Relaxed structures: AgInTe2

Biaxial strain was applied to AgInTe2 in the (100) plane. Positive strain is tensile. The atoms and the rest of the lattice relaxed, so that the only stress is the imposed one.

AgInTe2 (I-42d), -0.8% biaxial strain in the (100) plane, relaxed in HSE06 (our DFT code):
{"group": "I2_12_12_1", "cell": {"a": 6.481, "b": 6.601, "c": 12.722}, "sites": [["Ag", "4c", 0, 0.25, 0.6245], ["In", "4c", 0, 0.25, 0.1254], ["Te", "4a", 0.2488, 0.5, 0.75], ["Te", "4b", 0.25, 0.0008, 0]]}

AgInTe2 (I-42d), -0.8% biaxial strain in the (100) plane, relaxed in PBEsol (our DFT code):
{"group": "I2_12_12_1", "cell": {"a": 6.379, "b": 6.501, "c": 12.666}, "sites": [["Ag", "4c", 0, 0.25, 0.6246], ["In", "4c", 0, 0.25, 0.1254], ["Te", "4a", 0.2405, 0.5, 0.75], ["Te", "4b", 0.25, 0.0076, 0.5]]}

AgInTe2 (I-42d), -0.8% biaxial strain in the (100) plane, relaxed in r2SCAN (our DFT code):
{"group": "I2_12_12_1", "cell": {"a": 6.467, "b": 6.589, "c": 12.734}, "sites": [["Ag", "4c", 0, 0.25, 0.6245], ["In", "4c", 0, 0.25, 0.1254], ["Te", "4a", 0.246, 0.5, 0.75], ["Te", "4b", 0.25, 0.0021, 0.5]]}

AgInTe2 (I-42d), -0.8% biaxial strain in the (100) plane, relaxed in r2SCAN+SOC (our DFT code):
{"group": "I2_12_12_1", "cell": {"a": 6.467, "b": 6.589, "c": 12.741}, "sites": [["Ag", "4c", 0, 0.25, 0.6245], ["In", "4c", 0, 0.25, 0.1254], ["Te", "4a", 0.2458, 0.5, 0.75], ["Te", "4b", 0.25, 0.0023, 0.5]]}

AgInTe2 (I-42d), -1.6% biaxial strain in the (100) plane, relaxed in HSE06 (our DFT code):
{"group": "I2_12_12_1", "cell": {"a": 6.429, "b": 6.668, "c": 12.619}, "sites": [["Ag", "4c", 0, 0.25, 0.6239], ["In", "4c", 0, 0.25, 0.1259], ["Te", "4a", 0.2477, 0.5, 0.75], ["Te", "4b", 0.25, 0.0017, 0]]}

AgInTe2 (I-42d), -1.6% biaxial strain in the (100) plane, relaxed in PBEsol (our DFT code):
{"group": "I2_12_12_1", "cell": {"a": 6.328, "b": 6.571, "c": 12.564}, "sites": [["Ag", "4c", 0, 0.25, 0.6241], ["In", "4c", 0, 0.25, 0.1258], ["Te", "4a", 0.2396, 0.5, 0.75], ["Te", "4b", 0.25, 0.0066, 0.5]]}

AgInTe2 (I-42d), -1.6% biaxial strain in the (100) plane, relaxed in r2SCAN (our DFT code):
{"group": "I2_12_12_1", "cell": {"a": 6.415, "b": 6.659, "c": 12.631}, "sites": [["Ag", "4c", 0, 0.25, 0.6239], ["In", "4c", 0, 0.25, 0.1259], ["Te", "4a", 0.2449, 0.5, 0.75], ["Te", "4b", 0.25, 0.001, 0.5]]}

AgInTe2 (I-42d), -1.6% biaxial strain in the (100) plane, relaxed in r2SCAN+SOC (our DFT code):
{"group": "I2_12_12_1", "cell": {"a": 6.415, "b": 6.659, "c": 12.638}, "sites": [["Ag", "4c", 0, 0.25, 0.6239], ["In", "4c", 0, 0.25, 0.1259], ["Te", "4a", 0.2447, 0.5, 0.75], ["Te", "4b", 0.25, 0.0013, 0.5]]}

AgInTe2 (I-42d), -2.4% biaxial strain in the (100) plane, relaxed in HSE06 (our DFT code):
{"group": "I2_12_12_1", "cell": {"a": 6.376, "b": 6.735, "c": 12.517}, "sites": [["Ag", "4c", 0, 0.25, 0.6232], ["In", "4c", 0, 0.25, 0.1265], ["Te", "4a", 0.2465, 0.5, 0.75], ["Te", "4b", 0.25, 0.0027, 0]]}

AgInTe2 (I-42d), -2.4% biaxial strain in the (100) plane, relaxed in PBEsol (our DFT code):
{"group": "I2_12_12_1", "cell": {"a": 6.276, "b": 6.641, "c": 12.462}, "sites": [["Ag", "4c", 0, 0.25, 0.6236], ["In", "4c", 0, 0.25, 0.1262], ["Te", "4a", 0.2386, 0.5, 0.75], ["Te", "4b", 0.25, 0.0055, 0.5]]}

AgInTe2 (I-42d), -2.4% biaxial strain in the (100) plane, relaxed in r2SCAN (our DFT code):
{"group": "I2_12_12_1", "cell": {"a": 6.363, "b": 6.729, "c": 12.528}, "sites": [["Ag", "4c", 0, 0.25, 0.6232], ["In", "4c", 0, 0.25, 0.1264], ["Te", "4a", 0.2438, 0.5, 0.75], ["Te", "4b", 0.25, 0, 0]]}

AgInTe2 (I-42d), -2.4% biaxial strain in the (100) plane, relaxed in LDA (VASP):
{"group": "I2_12_12_1", "cell": {"a": 6.209, "b": 6.572, "c": 12.35}, "sites": [["Ag", "4c", 0, 0.25, 0.6238], ["In", "4c", 0, 0.25, 0.1261], ["Te", "4a", 0.2373, 0.5, 0.75], ["Te", "4b", 0.25, 0.0072, 0.5]]}

AgInTe2 (I-42d), -2.4% biaxial strain in the (100) plane, relaxed in r2SCAN+SOC (our DFT code):
{"group": "I2_12_12_1", "cell": {"a": 6.363, "b": 6.729, "c": 12.535}, "sites": [["Ag", "4c", 0, 0.25, 0.6233], ["In", "4c", 0, 0.25, 0.1264], ["Te", "4a", 0.2436, 0.5, 0.75], ["Te", "4b", 0.25, 0.0002, 0.5]]}

AgInTe2 (I-42d), -2.4% biaxial strain in the (100) plane, other dimensions held, relaxed in HSE06 (our DFT code):
{"group": "I2_12_12_1", "cell": {"a": 6.376, "b": 6.533, "c": 12.517}, "sites": [["Ag", "4c", 0, 0.25, 0.6242], ["In", "4c", 0, 0.25, 0.1257], ["Te", "4a", 0.2463, 0.5, 0.75], ["Te", "4b", 0.25, 0.0008, 0.5]]}

AgInTe2 (I-42d), -2.4% biaxial strain in the (100) plane, other dimensions held, relaxed in PBEsol (our DFT code):
{"group": "I2_12_12_1", "cell": {"a": 6.276, "b": 6.431, "c": 12.462}, "sites": [["Ag", "4c", 0, 0.25, 0.6244], ["In", "4c", 0, 0.25, 0.1255], ["Te", "4a", 0.2392, 0.5, 0.75], ["Te", "4b", 0.25, 0.0081, 0.5]]}

AgInTe2 (I-42d), -2.4% biaxial strain in the (100) plane, other dimensions held, relaxed in r2SCAN (our DFT code):
{"group": "I2_12_12_1", "cell": {"a": 6.363, "b": 6.519, "c": 12.528}, "sites": [["Ag", "4c", 0, 0.25, 0.6242], ["In", "4c", 0, 0.25, 0.1256], ["Te", "4a", 0.244, 0.5, 0.75], ["Te", "4b", 0.25, 0.0032, 0.5]]}

AgInTe2 (I-42d), -2.4% biaxial strain in the (100) plane, other dimensions held, relaxed in r2SCAN+SOC (our DFT code):
{"group": "I2_12_12_1", "cell": {"a": 6.363, "b": 6.519, "c": 12.535}, "sites": [["Ag", "4c", 0, 0.25, 0.6242], ["In", "4c", 0, 0.25, 0.1256], ["Te", "4a", 0.2438, 0.5, 0.75], ["Te", "4b", 0.25, 0.0034, 0.5]]}
